Relaxed structures from a DFT study of K on Ga's site in GaAs (F-43m)

They can include metastable forms and reference structures, such as a clean host or a free molecule. Learned potentials proposed many of the starting structures, and made any amorphous part.

A periodic cell (As27Ga26K, charge -2), relaxed in r2SCAN:
54
Lattice="-8.502 0 8.502 0 8.502 8.502 -8.502 8.502 0" pbc="T T T"
Ga -2.839 0.061 2.844
Ga -5.649 2.896 2.796
As -4.219 4.324 4.21
As -7.071 7.128 4.192
As -9.874 9.995 4.204
Ga -5.65 0.031 5.648
Ga -2.799 2.9 5.634
Ga -5.654 5.727 5.642
Ga -8.492 8.537 5.623
Ga -8.511 2.758 5.761
As -12.741 9.982 7.046
As -9.856 12.826 7.033
As -7.06 4.28 7.056
As -9.905 7.118 7.051
As -4.201 7.122 7.065
As -7.058 9.946 7.059
Ga -11.255 2.847 8.411
Ga -5.735 2.786 8.503
Ga -2.898 5.587 8.481
Ga -8.478 5.701 8.478
Ga -5.625 8.534 8.489
Ga -11.329 8.552 8.461
Ga -8.479 11.382 8.474
K -8.9 16.187 9.013
As -15.688 9.908 9.796
As -9.905 4.297 9.897
As -12.764 7.149 9.876
As -7.047 7.114 9.907
As -9.896 9.956 9.895
As -4.211 9.988 9.883
As -12.823 12.662 9.865
As -7.047 12.828 9.861
As -10.693 14.815 10.691
Ga -14.209 8.643 11.244
Ga -8.411 2.867 11.254
Ga -11.303 5.766 11.29
Ga -8.465 8.548 11.325
Ga -11.341 11.348 11.342
Ga -14.117 14.181 11.324
Ga -8.495 14.068 11.428
As -12.74 9.907 12.746
As -7.054 9.977 12.743
As -15.563 12.773 12.707
As -9.887 7.146 12.753
As -12.763 15.668 12.774
As -9.872 12.644 12.851
Ga -8.383 5.743 14.124
Ga -14.135 11.372 14.133
Ga -11.328 14.176 14.135
Ga -11.248 8.633 14.213
As -15.52 15.662 15.498
As -12.713 12.765 15.576
As -9.792 9.861 15.717
Ga -14.144 14.25 16.875

A periodic cell (As27Ga26K), relaxed in r2SCAN with forces of up to 0.13 eV/Å left:
54
Lattice="-8.502 0 8.502 0 8.502 8.502 -8.502 8.502 0" pbc="T T T"
Ga -2.855 0.465 2.833
Ga -5.726 3.034 2.784
Ga -8.603 5.621 3.07
As -4.247 4.36 4.233
As -7.112 7.148 4.25
As -9.864 10.091 4.332
Ga -5.43 0.142 5.423
Ga -2.797 3.037 5.712
Ga -11.274 5.56 5.714
Ga -5.688 5.725 5.665
Ga -8.525 8.528 5.681
As -12.675 9.983 7.024
As -7.076 4.247 7.06
As -9.914 7.078 7.072
As -4.271 7.152 7.086
As -7.117 9.978 7.091
As -9.886 12.96 7.153
Ga -11.233 2.808 8.426
Ga -14.075 5.733 8.392
Ga -5.805 2.68 8.456
Ga -8.499 5.648 8.483
Ga -11.318 8.525 8.464
Ga -5.705 8.532 8.496
Ga -8.524 11.414 8.503
Ga -3.094 5.623 8.579
K -8.693 15.711 8.664
As -15.801 9.766 9.736
As -4.355 10.088 9.845
As -9.927 4.277 9.911
As -12.75 7.149 9.887
As -7.085 7.08 9.896
As -9.905 9.947 9.892
As -12.885 12.554 9.882
As -7.168 12.955 9.872
As -10.692 15.267 10.676
Ga -8.442 2.813 11.218
Ga -14.25 8.613 11.239
Ga -5.73 5.562 11.254
Ga -11.319 5.753 11.306
Ga -8.474 8.529 11.301
Ga -11.363 11.288 11.347
As -12.557 15.373 12.54
As -9.9 7.155 12.733
As -7.031 9.979 12.666
As -15.6 12.691 12.706
As -12.771 9.874 12.756
As -9.899 12.553 12.872
Ga -8.404 5.74 14.052
Ga -14.16 11.328 14.143
Ga -11.255 8.617 14.231
Ga -8.472 11.184 14.289
As -15.185 15.573 15.171
As -12.721 12.688 15.587
As -9.748 9.766 15.783

A periodic cell (As27Ga26K, charge -1, net moment 1 μB), relaxed in r2SCAN:
54
Lattice="-8.502 0 8.502 0 8.502 8.502 -8.502 8.502 0" pbc="T T T"
Ga -2.824 0.232 2.824
Ga -5.675 2.957 2.799
Ga -8.531 5.592 3.004
As -4.234 4.346 4.231
As -7.085 7.139 4.231
As -9.868 10.042 4.263
Ga -5.53 0.13 5.535
Ga -2.799 2.962 5.672
Ga -11.315 5.652 5.669
Ga -5.678 5.723 5.67
Ga -8.507 8.54 5.654
Ga -8.519 2.728 5.793
As -7.075 4.258 7.074
As -9.91 7.11 7.071
As -4.236 7.137 7.078
As -12.715 10.007 7.063
As -7.079 9.966 7.076
As -9.872 12.889 7.095
Ga -11.234 2.822 8.422
Ga -14.084 5.73 8.407
Ga -5.784 2.74 8.52
Ga -2.996 5.603 8.528
Ga -8.488 5.683 8.489
Ga -5.659 8.537 8.499
Ga -11.324 8.553 8.472
Ga -8.496 11.399 8.491
K -8.701 15.874 8.748
As -15.76 9.815 9.773
As -9.912 4.287 9.91
As -7.068 7.11 9.911
As -12.754 7.162 9.898
As -9.905 9.968 9.906
As -4.267 10.035 9.87
As -12.859 12.63 9.893
As -7.096 12.883 9.873
As -10.618 15.065 10.622
Ga -8.421 2.836 11.237
Ga -5.662 5.658 11.315
Ga -11.309 5.758 11.303
Ga -14.235 8.639 11.253
Ga -8.472 8.552 11.323
Ga -11.355 11.336 11.358
As -9.903 7.162 12.75
As -7.06 10.001 12.719
As -15.581 12.736 12.704
As -12.678 15.602 12.685
As -12.754 9.894 12.756
As -9.89 12.623 12.871
Ga -8.412 5.734 14.077
Ga -14.142 11.361 14.141
Ga -11.255 8.636 14.235
As -15.278 15.56 15.271
As -12.702 12.728 15.587
As -9.768 9.795 15.769

A periodic cell (As27Ga26K, charge -2), relaxed in r2SCAN:
54
Lattice="-8.502 0 8.502 0 8.502 8.502 -8.502 8.502 0" pbc="T T T"
Ga -0.065 2.837 2.834
As -4.309 4.274 4.183
As -7.126 7.101 4.182
As -10.018 9.88 4.177
Ga -2.895 2.833 5.598
Ga -5.704 5.706 5.623
Ga -8.546 8.519 5.609
As -7.102 4.258 7.033
As -9.951 7.085 7.045
As -4.258 7.115 7.039
As -12.816 9.882 6.979
As -7.128 9.936 7.037
As -9.984 12.78 7.011
Ga -5.661 2.837 8.429
Ga -8.561 11.374 8.436
Ga -8.528 5.657 8.468
Ga -2.868 5.68 8.473
Ga -11.386 8.52 8.451
Ga -5.698 8.512 8.455
K -16.205 8.547 9.302
As -12.741 12.766 9.828
As -7.155 12.825 9.84
As -10.062 15.603 9.841
As -9.963 4.255 9.893
As -12.81 7.099 9.871
As -7.114 7.084 9.883
As -9.957 9.936 9.871
As -4.293 9.951 9.864
As -14.862 10.673 10.638
Ga -5.749 11.374 11.248
Ga -8.659 14.217 11.249
Ga -5.712 5.606 11.285
Ga -11.367 5.706 11.294
Ga -2.934 8.429 11.253
Ga -8.54 8.512 11.302
Ga -11.356 11.372 11.32
Ga -14.006 8.552 11.49
As -9.954 7.115 12.743
As -7.132 9.951 12.707
As -9.912 12.749 12.75
As -12.809 15.553 12.688
As -15.669 12.766 12.758
As -12.604 9.938 12.895
Ga -8.519 5.684 14.133
Ga -5.739 8.43 14.063
Ga -14.179 11.371 14.142
Ga -11.374 14.161 14.122
Ga -8.592 11.286 14.206
Ga -11.179 8.582 14.321
As -15.649 15.605 15.441
As -12.746 12.747 15.584
As -9.717 9.837 15.784
Ga -14.243 14.215 16.839
Ga -11.295 11.284 16.907

A periodic cell (As27Ga26K, charge -2), relaxed in r2SCAN:
54
Lattice="-8.502 0 8.502 0 8.502 8.502 -8.502 8.502 0" pbc="T T T"
K -7.822 8.616 0.846
Ga -8.538 11.33 2.881
Ga -5.516 8.506 2.991
As -4.29 4.232 4.199
As -7.124 7.053 4.194
As -9.997 9.842 4.192
Ga -2.874 2.795 5.614
Ga -5.697 5.66 5.634
Ga -8.532 8.478 5.628
As -7.097 4.21 7.044
As -4.248 7.065 7.049
As -12.794 9.853 7.006
As -9.956 12.738 7.026
As -9.935 7.046 7.067
As -7.11 9.891 7.058
Ga -5.66 2.795 8.45
Ga -8.514 5.612 8.486
Ga -2.866 5.616 8.475
Ga -11.368 8.482 8.475
Ga -5.679 8.464 8.472
Ga -8.54 11.331 8.457
As -12.736 12.718 9.846
As -9.946 4.214 9.917
As -7.097 7.039 9.902
As -12.794 7.066 9.899
As -9.934 9.893 9.893
As -4.275 9.905 9.882
As -7.136 12.778 9.865
As -10.071 15.521 9.861
As -14.842 10.646 10.671
Ga -11.349 5.67 11.314
Ga -2.918 8.382 11.272
Ga -8.518 8.47 11.325
Ga -11.346 11.323 11.336
Ga -5.729 11.327 11.269
Ga -14.189 14.076 11.31
Ga -8.649 14.163 11.264
As -7.111 9.91 12.731
As -12.797 15.523 12.724
As -9.933 7.073 12.766
As -9.91 12.706 12.765
As -15.64 12.753 12.804
As -12.608 9.891 12.9
Ga -5.724 8.398 14.109
Ga -11.361 14.122 14.146
Ga -8.588 11.246 14.209
Ga -14.159 11.328 14.168
Ga -16.985 14.181 14.188
Ga -11.186 8.537 14.318
As -15.638 15.608 15.528
As -12.741 12.719 15.608
As -9.746 9.815 15.766
Ga -11.292 11.254 16.925
Ga -14.229 14.186 16.881

A periodic cell (As64Ga63K, charge -2), relaxed in r2SCAN:
128
Lattice="-11.336 0 11.336 0 11.336 11.336 -11.336 11.336 0" pbc="T T T"
Ga -5.655 2.829 2.828
Ga -8.509 5.687 2.821
Ga -2.898 0.014 2.903
As -4.247 4.261 4.247
As -7.085 7.098 4.244
As -9.91 9.934 4.22
As -12.731 12.778 4.226
Ga -11.345 11.328 5.644
Ga -5.713 0.005 5.716
Ga -8.503 2.838 5.665
Ga -2.825 2.831 5.655
Ga -5.667 5.678 5.666
Ga -8.516 8.513 5.655
Ga -5.671 11.329 5.676
As -7.083 4.261 7.083
As -9.917 7.078 7.082
As -4.245 7.097 7.084
As -12.758 9.912 7.073
As -7.089 9.907 7.09
As -9.925 12.745 7.078
As -15.59 12.763 7.081
As -12.758 15.589 7.083
Ga -5.662 2.839 8.502
Ga -8.508 5.672 8.507
Ga -2.82 5.687 8.508
Ga -11.339 8.497 8.494
Ga -5.656 8.511 8.517
Ga -14.174 11.335 8.489
Ga -8.501 11.337 8.503
Ga -11.334 14.172 8.499
Ga -5.659 14.164 8.506
As -9.911 4.241 9.914
As -12.749 7.08 9.92
As -7.083 7.077 9.918
As -15.591 9.923 9.916
As -9.918 9.913 9.92
As -4.222 9.931 9.91
As -7.076 12.744 9.928
As -18.425 12.767 9.907
As -12.756 12.752 9.916
As -15.587 15.594 9.911
As -9.92 15.593 9.921
As -12.725 18.452 9.899
Ga -11.332 5.649 11.335
Ga -14.173 8.501 11.329
Ga -8.492 8.498 11.341
Ga -17.024 11.342 11.328
Ga -11.334 11.336 11.336
Ga -5.642 11.326 11.348
Ga -14.173 14.179 11.335
Ga -8.498 14.171 11.335
Ga -17.069 16.933 11.335
Ga -11.34 17.024 11.341
Ga -5.661 16.993 11.335
Ga -14.254 19.745 11.34
Ga -19.862 14.147 11.369
K -11.774 21.988 11.856
As -18.446 9.93 12.74
As -21.267 12.76 12.709
As -15.589 12.753 12.748
As -4.226 12.773 12.737
As -15.683 18.314 12.732
As -9.902 18.453 12.728
As -12.749 4.237 12.751
As -15.591 7.088 12.753
As -9.916 7.08 12.752
As -12.753 9.917 12.755
As -7.071 9.911 12.761
As -9.915 12.752 12.758
As -18.447 15.551 12.758
As -12.757 15.595 12.758
As -7.084 15.587 12.761
As -13.541 20.477 13.54
Ga -17.018 8.525 14.15
Ga -19.856 11.424 14.126
Ga -22.588 14.17 14.134
Ga -14.156 5.668 14.155
Ga -11.328 8.5 14.174
Ga -14.172 11.341 14.173
Ga -8.488 11.334 14.176
Ga -17.016 14.156 14.179
Ga -11.335 14.178 14.175
Ga -19.836 16.992 14.173
Ga -14.189 16.998 14.189
Ga -16.987 19.823 14.186
Ga -11.347 19.734 14.269
As -12.753 7.087 15.591
As -15.588 9.917 15.587
As -9.914 9.922 15.593
As -18.412 12.738 15.606
As -12.746 12.752 15.592
As -7.081 12.761 15.594
As -21.255 15.597 15.601
As -15.591 15.561 15.596
As -9.912 15.594 15.589
As -18.42 18.409 15.588
As -12.735 18.305 15.696
As -15.666 21.285 15.671
Ga -14.151 8.524 17.016
Ga -11.327 11.339 17.025
Ga -19.837 14.166 16.999
Ga -14.174 14.155 17.022
Ga -22.667 16.998 17
Ga -17.004 16.991 17.009
Ga -19.831 19.826 17.005
Ga -14.186 19.822 16.994
Ga -11.336 16.922 17.082
As -12.741 9.927 18.444
As -15.599 12.737 18.419
As -9.906 12.764 18.428
As -18.418 15.569 18.424
As -21.249 18.393 18.398
As -15.585 18.407 18.428
As -18.417 21.24 18.421
As -12.753 15.535 18.465
Ga -19.828 16.999 19.831
Ga -14.17 16.987 19.843
Ga -17.003 19.825 19.836
Ga -22.572 19.867 19.823
Ga -19.81 22.649 19.811
Ga -14.124 11.417 19.862
Ga -11.368 14.123 19.887
As -21.181 21.277 21.175
As -12.698 12.72 21.295
As -15.593 15.589 21.263
As -18.397 18.392 21.254
Ga -14.125 14.155 22.593
Ga -19.827 19.869 22.57

A periodic cell (As64Ga63K), relaxed in r2SCAN:
128
Lattice="-11.336 0 11.336 0 11.336 11.336 -11.336 11.336 0" pbc="T T T"
Ga -5.707 2.919 2.838
Ga -8.542 5.757 2.831
Ga -2.858 0.365 2.858
Ga -11.424 8.424 3.065
As -4.258 4.3 4.257
As -7.097 7.129 4.257
As -9.932 9.95 4.258
As -12.7 12.88 4.317
Ga -5.592 0.025 5.592
Ga -8.482 2.853 5.65
Ga -2.84 2.92 5.706
Ga -5.677 5.709 5.676
Ga -14.143 8.42 5.728
Ga -8.529 8.517 5.685
Ga -11.353 11.336 5.689
Ga -5.681 11.319 5.68
Ga -8.512 14.158 5.668
Ga -11.309 5.55 5.759
As -7.079 4.269 7.079
As -9.924 7.067 7.097
As -4.258 7.129 7.095
As -12.757 9.906 7.098
As -7.108 9.923 7.108
As -15.558 12.759 7.066
As -9.942 12.766 7.104
As -12.758 15.65 7.132
Ga -8.343 0.11 8.343
Ga -5.65 2.853 8.483
Ga -8.519 5.649 8.519
Ga -2.832 5.758 8.541
Ga -16.991 8.489 8.509
Ga -11.339 8.483 8.516
Ga -5.685 8.517 8.528
Ga -14.171 11.332 8.507
Ga -8.521 11.349 8.519
Ga -11.351 14.194 8.521
Ga -5.669 14.158 8.512
Ga -8.505 16.996 8.504
As -9.924 4.218 9.924
As -12.755 7.072 9.929
As -7.097 7.067 9.924
As -15.589 9.918 9.922
As -9.927 9.914 9.926
As -4.259 9.951 9.932
As -18.393 12.792 9.913
As -12.757 12.753 9.924
As -7.106 12.766 9.94
As -15.564 15.594 9.901
As -9.942 15.619 9.94
As -12.747 18.537 9.982
Ga -16.975 5.647 11.339
Ga -11.337 5.641 11.337
Ga -5.76 5.55 11.308
Ga -19.764 8.518 11.27
Ga -14.17 8.497 11.337
Ga -8.517 8.484 11.338
Ga -17.012 11.338 11.327
Ga -11.343 11.331 11.342
Ga -14.178 14.167 11.339
Ga -3.066 8.422 11.422
Ga -5.69 11.337 11.352
Ga -19.925 14.087 11.383
Ga -8.522 14.194 11.351
Ga -11.359 17.047 11.359
K -11.546 21.525 11.543
As -21.371 12.635 12.667
As -4.317 12.879 12.698
As -9.983 18.538 12.747
As -12.758 4.243 12.758
As -15.594 7.095 12.756
As -9.928 7.071 12.755
As -18.437 9.946 12.756
As -12.758 9.916 12.758
As -7.099 9.905 12.756
As -15.593 12.749 12.752
As -9.924 12.753 12.757
As -18.474 15.509 12.754
As -12.754 15.585 12.753
As -7.133 15.65 12.757
As -15.717 18.246 12.769
As -13.514 20.863 13.512
Ga -5.727 8.421 14.143
Ga -19.887 11.422 14.126
Ga -22.581 14.162 14.096
Ga -14.159 5.686 14.159
Ga -17.013 8.53 14.16
Ga -11.337 8.497 14.17
Ga -14.173 11.34 14.172
Ga -8.507 11.331 14.171
Ga -17.033 14.135 14.181
Ga -11.339 14.168 14.177
Ga -14.2 16.931 14.2
Ga -19.85 16.974 14.158
As -15.474 21.11 15.474
As -12.756 7.095 15.594
As -15.589 9.925 15.589
As -9.922 9.918 15.588
As -18.434 12.726 15.61
As -12.752 12.749 15.592
As -7.066 12.759 15.558
As -15.613 15.533 15.613
As -21.255 15.573 15.583
As -9.901 15.594 15.565
As -18.444 18.378 15.599
As -12.769 18.246 15.716
Ga -11.34 5.647 16.974
Ga -14.16 8.53 17.012
Ga -8.509 8.489 16.99
Ga -11.327 11.338 17.012
Ga -14.18 14.134 17.032
Ga -17.018 16.969 17.018
As -18.313 21.23 18.314
As -12.756 9.945 18.436
As -15.611 12.726 18.433
As -9.912 12.793 18.393
As -18.436 15.562 18.436
As -21.253 18.371 18.381
As -15.6 18.378 18.444
As -12.754 15.509 18.474
Ga -11.27 8.518 19.764
Ga -14.157 16.974 19.85
Ga -14.126 11.422 19.886
Ga -11.383 14.087 19.925
As -20.887 21.138 20.888
As -15.584 15.573 21.254
As -18.381 18.371 21.252
As -12.667 12.636 21.37
Ga -14.096 14.162 22.58

A periodic cell (As64Ga63K, charge -1, net moment 1 μB), relaxed in r2SCAN:
128
Lattice="-11.336 0 11.336 0 11.336 11.336 -11.336 11.336 0" pbc="T T T"
Ga -5.672 2.852 2.83
Ga -8.513 5.708 2.821
Ga -2.898 0.116 2.901
Ga -11.354 8.405 2.981
As -4.247 4.263 4.249
As -7.084 7.104 4.247
As -9.914 9.939 4.243
As -12.723 12.798 4.256
Ga -5.669 0.005 5.672
Ga -8.496 2.85 5.653
Ga -2.827 2.853 5.674
Ga -5.665 5.682 5.666
Ga -8.517 8.505 5.668
Ga -11.348 11.331 5.666
Ga -5.671 11.321 5.675
Ga -8.499 14.16 5.66
As -7.078 4.261 7.08
As -9.919 7.069 7.09
As -4.246 7.104 7.085
As -12.757 9.91 7.085
As -7.092 9.909 7.093
As -15.583 12.762 7.079
As -9.924 12.751 7.085
As -12.753 15.605 7.097
Ga -8.396 0.074 8.398
Ga -5.65 2.851 8.499
Ga -8.511 5.653 8.513
Ga -2.819 5.708 8.514
Ga -11.338 8.49 8.503
Ga -5.667 8.505 8.518
Ga -14.171 11.338 8.495
Ga -8.503 11.338 8.506
Ga -11.338 14.174 8.502
Ga -5.657 14.159 8.502
Ga -8.496 16.994 8.499
As -9.918 4.224 9.921
As -12.75 7.072 9.92
As -7.088 7.069 9.921
As -15.583 9.916 9.914
As -9.917 9.911 9.919
As -4.242 9.938 9.915
As -18.405 12.786 9.92
As -12.753 12.752 9.92
As -7.082 12.75 9.926
As -15.573 15.601 9.914
As -9.924 15.592 9.925
As -12.727 18.475 9.929
Ga -16.969 5.635 11.334
Ga -11.331 5.643 11.335
Ga -19.761 8.497 11.272
Ga -14.168 8.494 11.331
Ga -8.5 8.491 11.34
Ga -17.008 11.336 11.323
Ga -11.335 11.33 11.336
Ga -14.174 14.171 11.337
Ga -8.501 14.173 11.339
Ga -17.072 16.925 11.334
Ga -11.341 17.02 11.343
Ga -2.975 8.408 11.353
Ga -5.663 11.33 11.35
Ga -19.897 14.115 11.385
K -11.531 21.7 11.564
As -12.746 4.23 12.748
As -21.327 12.685 12.681
As -4.254 12.798 12.726
As -9.928 18.475 12.729
As -15.584 7.081 12.753
As -9.917 7.073 12.753
As -18.431 9.94 12.751
As -12.752 9.913 12.754
As -7.083 9.91 12.76
As -15.59 12.751 12.752
As -9.918 12.751 12.755
As -18.455 15.534 12.757
As -12.753 15.587 12.755
As -7.095 15.604 12.755
As -15.686 18.309 12.759
As -13.411 20.695 13.412
Ga -19.874 11.422 14.124
Ga -22.592 14.146 14.112
Ga -14.153 5.661 14.155
Ga -17.008 8.518 14.152
Ga -11.33 8.494 14.17
Ga -14.169 11.338 14.171
Ga -8.493 11.337 14.174
Ga -17.02 14.15 14.181
Ga -11.335 14.17 14.176
Ga -19.836 16.985 14.169
Ga -14.185 16.977 14.187
Ga -17.009 19.821 14.182
As -12.752 7.08 15.586
As -15.584 9.916 15.585
As -9.911 9.915 15.585
As -18.419 12.726 15.602
As -12.749 12.75 15.592
As -7.076 12.761 15.585
As -21.252 15.57 15.579
As -15.595 15.557 15.598
As -9.912 15.6 15.575
As -18.424 18.403 15.591
As -15.616 21.258 15.62
As -12.758 18.306 15.691
Ga -14.152 8.518 17.008
Ga -11.32 11.335 17.01
Ga -14.178 14.149 17.024
Ga -22.667 16.973 16.972
Ga -17.007 16.986 17.01
Ga -19.834 19.827 17.001
Ga -14.18 19.821 17.013
Ga -11.331 16.921 17.077
As -12.75 9.939 18.432
As -15.598 12.725 18.422
As -9.917 12.785 18.407
As -18.422 15.567 18.426
As -21.25 18.365 18.375
As -15.587 18.402 18.428
As -18.378 21.243 18.381
As -12.753 15.53 18.462
Ga -11.272 8.497 19.763
Ga -14.166 16.983 19.84
Ga -16.999 19.827 19.838
Ga -14.121 11.419 19.878
Ga -11.383 14.108 19.906
As -20.934 21.097 20.934
As -12.674 12.672 21.337
As -15.574 15.567 21.256
As -18.372 18.364 21.253
Ga -14.106 14.141 22.595

A periodic cell (As27Ga26K, charge -2), relaxed in r2SCAN:
54
Lattice="-8.502 0 8.502 0 8.502 8.502 -8.502 8.502 0" pbc="T T T"
Ga -8.381 5.659 2.837
Ga -5.637 2.851 2.855
Ga -11.329 8.533 2.945
As -7.014 7.122 4.229
As -4.194 4.271 4.255
As -9.849 9.968 4.269
Ga -11.229 5.613 5.638
Ga -8.376 2.778 5.726
Ga -5.646 5.667 5.67
Ga -8.447 8.506 5.666
Ga -11.292 11.345 5.699
Ga -14.167 8.408 5.784
As -7.004 4.236 7.132
As -9.86 7.084 7.09
As -4.205 7.066 7.094
As -12.727 9.916 7.109
As -7.019 9.935 7.088
As -9.841 12.771 7.073
Ga -11.357 2.927 8.529
Ga -8.445 5.669 8.517
K -1.11 8.421 8.483
Ga -11.289 8.507 8.512
Ga -5.611 8.511 8.52
Ga -8.438 11.357 8.523
Ga -11.351 14.062 8.507
Ga -14.201 11.227 8.596
As -15.748 9.827 9.781
As -12.76 7.124 9.908
As -7.007 7.074 9.947
As -9.852 9.919 9.935
As -12.76 12.647 9.909
As -6.985 12.796 9.886
As -9.872 4.268 9.95
As -4.2 9.939 9.955
As -10.463 14.984 10.545
Ga -14.237 8.617 11.224
Ga -11.306 5.72 11.313
Ga -16.876 11.321 11.302
Ga -8.432 8.511 11.362
Ga -11.245 11.363 11.386
Ga -14.062 14.157 11.364
As -12.775 9.911 12.666
As -15.536 12.768 12.749
As -9.868 7.081 12.763
As -6.976 9.879 12.798
As -9.707 12.709 12.782
As -12.728 15.608 12.856
Ga -11.376 8.494 14.083
Ga -14.093 11.358 14.155
Ga -16.868 14.22 14.2
As -10.467 10.499 15.022
As -12.753 12.835 15.6
As -15.694 15.715 15.688
Ga -14.192 14.284 16.902

A periodic cell (As27Ga26K), relaxed in r2SCAN:
54
Lattice="-8.502 0 8.502 0 8.502 8.502 -8.502 8.502 0" pbc="T T T"
K -8.479 8.472 1.284
As -9.876 9.839 4.037
As -4.247 4.229 4.138
As -7.134 7.113 4.075
Ga -2.808 2.761 5.473
Ga -5.709 5.673 5.483
Ga -8.514 8.493 5.589
Ga -11.331 5.623 5.717
Ga -5.634 11.332 5.7
As -4.344 7.098 6.944
As -9.886 12.642 6.933
As -7.081 4.311 6.987
As -12.679 9.883 6.973
As -7.106 9.885 7.045
As -9.893 7.09 7.062
Ga -2.868 5.615 8.081
Ga -5.607 2.865 8.219
Ga -8.477 5.678 8.489
Ga -11.313 8.507 8.492
Ga -5.703 8.465 8.482
Ga -8.526 11.293 8.487
As -9.911 4.25 9.869
As -12.726 7.067 9.879
As -7.068 7.057 9.944
As -9.911 9.898 9.945
As -4.259 9.889 9.851
As -7.087 12.718 9.86
As -12.639 12.824 10.12
As -10.615 14.835 10.188
As -14.841 10.617 10.314
Ga -8.407 3.008 11.328
Ga -11.286 5.689 11.307
Ga -3.031 8.378 11.328
Ga -13.975 8.555 11.347
Ga -5.694 11.28 11.286
Ga -8.568 13.962 11.349
Ga -8.491 8.476 11.367
Ga -11.27 11.277 11.463
Ga -14.192 14.193 11.457
As -9.898 7.073 12.797
As -7.073 9.89 12.78
As -12.649 9.88 12.894
As -9.863 12.648 12.911
As -15.595 12.813 12.891
As -12.818 15.588 12.91
Ga -11.186 8.553 14.286
Ga -8.516 11.185 14.29
Ga -16.927 14.275 14.282
Ga -14.288 16.938 14.287
As -12.73 12.725 15.643
As -9.738 9.759 15.795
As -15.703 15.705 15.792
Ga -11.258 11.253 16.917
Ga -14.203 14.198 16.923

A periodic cell (As64Ga63K), relaxed in r2SCAN:
128
Lattice="-11.336 0 11.336 0 11.336 11.336 -11.336 11.336 0" pbc="T T T"
Ga -5.663 5.674 0.012
K -11.382 11.293 1.087
As -4.246 4.259 4.226
As -7.08 7.093 4.224
As -9.943 9.948 4.187
As -12.726 12.729 4.168
Ga -2.816 2.824 5.609
Ga -5.663 5.677 5.649
Ga -8.511 8.519 5.613
Ga -5.723 0.022 5.738
Ga -8.508 2.83 5.68
Ga -11.314 5.616 5.735
Ga -14.177 8.493 5.704
Ga -11.338 11.344 5.65
As -7.075 4.264 7.07
As -9.909 7.117 7.067
As -4.246 7.092 7.063
As -12.745 9.931 7.081
As -7.103 9.925 7.059
As -15.557 12.765 7.065
As -9.919 12.758 7.072
As -12.752 15.571 7.058
Ga -5.642 2.846 8.47
Ga -14.166 5.659 8.519
Ga -8.492 5.694 8.473
Ga -2.834 5.653 8.463
Ga -17.011 8.504 8.517
Ga -11.328 8.514 8.502
Ga -5.682 8.504 8.463
Ga -14.163 11.346 8.503
Ga -8.504 11.341 8.494
Ga -11.334 14.175 8.496
As -12.716 18.398 9.848
As -9.934 4.288 9.865
As -12.745 7.097 9.916
As -7.08 7.098 9.911
As -15.582 9.932 9.916
As -9.914 9.929 9.923
As -4.284 9.961 9.853
As -18.392 12.741 9.858
As -12.746 12.762 9.921
As -7.086 12.759 9.909
As -15.58 15.596 9.91
As -9.918 15.594 9.911
Ga -2.914 8.427 11.131
Ga -8.399 2.938 11.176
Ga -11.323 5.681 11.334
Ga -5.653 5.688 11.308
Ga -14.162 8.515 11.331
Ga -8.497 8.509 11.338
Ga -11.331 11.346 11.344
Ga -5.676 11.339 11.334
Ga -17 11.354 11.332
Ga -14.166 14.179 11.336
Ga -8.502 14.175 11.328
Ga -11.341 17.006 11.333
As -12.757 4.258 12.721
As -18.419 9.919 12.723
As -4.247 12.765 12.72
As -9.91 18.43 12.722
As -15.575 7.099 12.751
As -9.914 7.098 12.755
As -12.747 9.928 12.757
As -7.086 9.928 12.757
As -15.577 12.76 12.753
As -9.912 12.764 12.758
As -18.387 15.623 12.77
As -12.746 15.589 12.755
As -7.088 15.587 12.753
As -15.593 18.417 12.789
As -20.767 13.239 13.049
As -13.31 20.688 13.116
Ga -11.289 2.972 14.199
Ga -14.153 5.678 14.158
Ga -8.504 5.69 14.181
Ga -16.996 8.522 14.156
Ga -11.329 8.514 14.178
Ga -5.686 8.517 14.19
Ga -14.16 11.347 14.177
Ga -8.5 11.346 14.179
Ga -2.983 11.301 14.221
Ga -19.71 11.375 14.204
Ga -16.983 14.171 14.18
Ga -11.33 14.175 14.18
Ga -5.665 14.165 14.16
Ga -14.159 16.986 14.19
Ga -8.51 17.009 14.159
Ga -11.362 19.697 14.227
As -12.748 7.097 15.59
As -15.577 9.927 15.589
As -9.915 9.932 15.593
As -12.743 12.758 15.596
As -7.083 12.763 15.597
As -15.581 15.586 15.606
As -9.911 15.591 15.597
As -18.42 18.425 15.602
As -18.344 12.767 15.663
As -21.241 15.667 15.67
As -12.76 18.34 15.688
As -15.671 21.248 15.692
Ga -14.149 8.526 17.008
Ga -8.498 8.515 17.009
Ga -11.328 11.344 17.023
Ga -19.821 14.185 17.02
Ga -14.155 14.173 17.021
Ga -16.999 17.009 17.018
Ga -11.338 5.727 17.056
Ga -16.949 11.334 17.052
As -12.741 9.93 18.44
As -15.56 12.76 18.448
As -9.914 12.756 18.442
As -18.411 15.595 18.441
As -15.587 18.418 18.45
As -21.24 18.453 18.446
As -12.745 15.565 18.463
As -18.447 21.256 18.46
Ga -16.984 14.179 19.848
Ga -19.826 17.023 19.847
Ga -14.089 11.416 19.872
Ga -11.387 14.102 19.884
Ga -22.586 19.917 19.866
Ga -19.907 22.612 19.882
As -12.652 12.669 21.35
As -15.587 15.598 21.278
As -18.408 18.42 21.275
As -21.346 21.354 21.353
Ga -14.118 14.132 22.578
Ga -19.875 19.889 22.578
